Trigonal VWCN from first principles

The starting structure is that of WN (P-6m2), with 1/2 of the W replaced by V and 1/2 of the N replaced by C in one ordered arrangement.

We optimised the atoms and lattice with plane-wave PBEsol, keeping the symmetry. For comparison we relaxed it with the machine-learned potential PET-OMat-S.

Computing times, on virtual CPUs of a shared Intel Xeon (Granite Rapids) server
Method | k-points | One run
PBEsol | 16×16×7 | 48 s on 1 CPU
r2SCAN | 16×16×7 | 2.6 min on 1 CPU
HSE06 | 9×9×4 | 2.8 min on 1 CPU
PET-OMat-S | n/a | under 1 s on 1 CPU
One run is the wall time to compute the 4-atom cell from scratch, at fixed geometry with those k-points, plus any analysis of its bands, orbitals and charges, which differs between methods.

The formation energy's elemental references include diamond-cubic C. The plasma energy is the unscreened one, from the bands' slopes on the Fermi surface, which was sampled on a fine grid of its own, and not on the k-mesh. It is not the plasmon's energy, which is shifted by transitions between bands. Among metals that have been measured, Drude fits to optical data mostly come within 10% of such values for simple and noble metals. They are up to about 40% lower for transition metals and their compounds, and lower still for strongly correlated ones. The mean over directions is a root mean square. Spin-orbit coupling can matter with W: in tests on metals with 5d elements, it lowered the plasma energy by 5% typically and 17% at most. The product ρλ of resistivity and mean free path follows from the Fermi surface alone, which was sampled on a fine grid of its own, and not on the k-mesh. It assumes one mean free path λ for all electrons, and gives neither ρ nor λ by itself. The smaller it is, the less resistivity a thin film's or wire's surfaces add. As a guide to real films it is rough: among metals that have been measured, fits to resistivity against thickness match it for some, and are larger for most, at times tenfold. The mean over directions is a harmonic one. Spin-orbit coupling can matter with W: in tests on W and Pt, it raised ρλ by 10 to 25%.

The crystal is trigonal (P3m1). Its primitive cell in JSON:
{"lattice_angstrom": [[2.824, 0.0, 0.0], [-1.412, 2.4456, 0.0], [0.0, 0.0, 5.4626]], "species": ["C", "N", "V", "W"], "fractional": [[0.0, 0.0, 0.5054], [0.0, 0.0, 0.995], [0.3333, 0.6667, 0.7488], [0.3333, 0.6667, 0.2508]]}

At 0 K, PBEsol finds no imaginary vibration in a supercell of 72 atoms.

Method | Formation energy (eV/atom) | Volume per atom (Å³) | Drude plasma energy (mean over directions), in eV | Resistivity times mean free path, ρλ (mean over directions), in 10⁻¹⁶ Ω m²
PBEsol | −0.687 | 9.43 | 2.14 | 32.3
PET-OMat-S | −0.603 | 9.76 | n/a | n/a

It has no band gap in PBEsol, and the states at the Fermi level are mainly V d and W d.